Relaxed structures: TiMnCoSn

In TiMnCoSn, every Ti atom was replaced by Zr or Hf. Each began in the structure of TiMnCoSn, and the atoms and the lattice relaxed within its symmetry.

TiMnCoSn (F-43m), relaxed in BEEF-vdW (VASP):
{"group": "F-43m", "cell": {"a": 6.081}, "sites": [["Co", "4d", 0.25, 0.25, 0.75], ["Mn", "4c", 0.25, 0.25, 0.25], ["Sn", "4b", 0, 0, 0.5], ["Ti", "4a", 0, 0, 0]]}

TiMnCoSn (F-43m), relaxed in LDA (Quantum ESPRESSO):
{"group": "F-43m", "cell": {"a": 5.933}, "sites": [["Co", "4d", 0.25, 0.25, 0.75], ["Mn", "4c", 0.25, 0.25, 0.25], ["Sn", "4b", 0, 0, 0.5], ["Ti", "4a", 0, 0, 0]]}

TiMnCoSn (F-43m), relaxed in HISS (our DFT code):
{"group": "F-43m", "cell": {"a": 5.975}, "sites": [["Co", "4d", 0.25, 0.25, 0.75], ["Mn", "4c", 0.25, 0.25, 0.25], ["Sn", "4b", 0, 0, 0.5], ["Ti", "4a", 0, 0, 0]]}

ZrMnCoSn (F-43m), relaxed in PBEsol (our DFT code):
{"group": "F-43m", "cell": {"a": 6.189}, "sites": [["Co", "4d", 0.25, 0.25, 0.75], ["Mn", "4c", 0.25, 0.25, 0.25], ["Sn", "4b", 0, 0, 0.5], ["Zr", "4a", 0, 0, 0]]}

ZrMnCoSn (F-43m), relaxed in BEEF-vdW (VASP):
{"group": "F-43m", "cell": {"a": 6.287}, "sites": [["Co", "4d", 0.25, 0.25, 0.75], ["Mn", "4c", 0.25, 0.25, 0.25], ["Sn", "4b", 0, 0, 0.5], ["Zr", "4a", 0, 0, 0]]}

ZrMnCoSn (F-43m), relaxed in LDA (Quantum ESPRESSO):
{"group": "F-43m", "cell": {"a": 6.132}, "sites": [["Co", "4d", 0.25, 0.25, 0.75], ["Mn", "4c", 0.25, 0.25, 0.25], ["Sn", "4b", 0, 0, 0.5], ["Zr", "4a", 0, 0, 0]]}

ZrMnCoSn (F-43m), relaxed in r2SCAN+rVV10 (our DFT code):
{"group": "F-43m", "cell": {"a": 6.213}, "sites": [["Co", "4d", 0.25, 0.25, 0.75], ["Mn", "4c", 0.25, 0.25, 0.25], ["Sn", "4b", 0, 0, 0.5], ["Zr", "4a", 0, 0, 0]]}

ZrMnCoSn (F-43m), relaxed in HSE06 (our DFT code):
{"group": "F-43m", "cell": {"a": 6.214}, "sites": [["Co", "4d", 0.25, 0.25, 0.75], ["Mn", "4c", 0.25, 0.25, 0.25], ["Sn", "4b", 0, 0, 0.5], ["Zr", "4a", 0, 0, 0]]}

ZrMnCoSn (F-43m), relaxed in HISS (our DFT code):
{"group": "F-43m", "cell": {"a": 6.197}, "sites": [["Co", "4d", 0.25, 0.25, 0.75], ["Mn", "4c", 0.25, 0.25, 0.25], ["Sn", "4b", 0, 0, 0.5], ["Zr", "4a", 0, 0, 0]]}

HfMnCoSn (F-43m), relaxed in PBEsol (our DFT code):
{"group": "F-43m", "cell": {"a": 6.161}, "sites": [["Co", "4d", 0.25, 0.25, 0.75], ["Hf", "4a", 0, 0, 0], ["Mn", "4c", 0.25, 0.25, 0.25], ["Sn", "4b", 0, 0, 0.5]]}

HfMnCoSn (F-43m), relaxed in BEEF-vdW (VASP):
{"group": "F-43m", "cell": {"a": 6.251}, "sites": [["Co", "4d", 0.25, 0.25, 0.75], ["Hf", "4a", 0, 0, 0], ["Mn", "4c", 0.25, 0.25, 0.25], ["Sn", "4b", 0, 0, 0.5]]}

HfMnCoSn (F-43m), relaxed in LDA (Quantum ESPRESSO):
{"group": "F-43m", "cell": {"a": 6.099}, "sites": [["Co", "4d", 0.25, 0.25, 0.75], ["Hf", "4a", 0, 0, 0], ["Mn", "4c", 0.25, 0.25, 0.25], ["Sn", "4b", 0, 0, 0.5]]}

HfMnCoSn (F-43m), relaxed in r2SCAN+rVV10 (our DFT code):
{"group": "F-43m", "cell": {"a": 6.175}, "sites": [["Co", "4d", 0.25, 0.25, 0.75], ["Hf", "4a", 0, 0, 0], ["Mn", "4c", 0.25, 0.25, 0.25], ["Sn", "4b", 0, 0, 0.5]]}

HfMnCoSn (F-43m), relaxed in HSE06 (our DFT code):
{"group": "F-43m", "cell": {"a": 6.188}, "sites": [["Co", "4d", 0.25, 0.25, 0.75], ["Hf", "4a", 0, 0, 0], ["Mn", "4c", 0.25, 0.25, 0.25], ["Sn", "4b", 0, 0, 0.5]]}

HfMnCoSn (F-43m), relaxed in HISS (our DFT code):
{"group": "F-43m", "cell": {"a": 6.166}, "sites": [["Co", "4d", 0.25, 0.25, 0.75], ["Hf", "4a", 0, 0, 0], ["Mn", "4c", 0.25, 0.25, 0.25], ["Sn", "4b", 0, 0, 0.5]]}

HfMnCoSn (F-43m), held on the lattice of TiMnCoSn, spin-polarized, relaxed in r2SCAN (our DFT code):
{"group": "F-43m", "cell": {"a": 6.023}, "sites": [["Co", "4d", 0.25, 0.25, 0.75], ["Hf", "4a", 0, 0, 0], ["Mn", "4c", 0.25, 0.25, 0.25], ["Sn", "4b", 0, 0, 0.5]]}

HfMnCoSn (F-43m), held on the lattice of TiMnCoSn, spin-polarized, relaxed in PBEsol (our DFT code):
{"group": "F-43m", "cell": {"a": 5.991}, "sites": [["Co", "4d", 0.25, 0.25, 0.75], ["Hf", "4a", 0, 0, 0], ["Mn", "4c", 0.25, 0.25, 0.25], ["Sn", "4b", 0, 0, 0.5]]}

HfMnCoSn (F-43m), held on the lattice of TiMnCoSn, spin-polarized, relaxed in BEEF-vdW (VASP):
{"group": "F-43m", "cell": {"a": 6.081}, "sites": [["Co", "4d", 0.25, 0.25, 0.75], ["Hf", "4a", 0, 0, 0], ["Mn", "4c", 0.25, 0.25, 0.25], ["Sn", "4b", 0, 0, 0.5]]}

HfMnCoSn (F-43m), held on the lattice of TiMnCoSn, spin-polarized, relaxed in LDA (Quantum ESPRESSO):
{"group": "F-43m", "cell": {"a": 5.932}, "sites": [["Co", "4d", 0.25, 0.25, 0.75], ["Hf", "4a", 0, 0, 0], ["Mn", "4c", 0.25, 0.25, 0.25], ["Sn", "4b", 0, 0, 0.5]]}

HfMnCoSn (F-43m), held on the lattice of TiMnCoSn, spin-polarized, relaxed in r2SCAN+rVV10 (our DFT code):
{"group": "F-43m", "cell": {"a": 6.005}, "sites": [["Co", "4d", 0.25, 0.25, 0.75], ["Hf", "4a", 0, 0, 0], ["Mn", "4c", 0.25, 0.25, 0.25], ["Sn", "4b", 0, 0, 0.5]]}
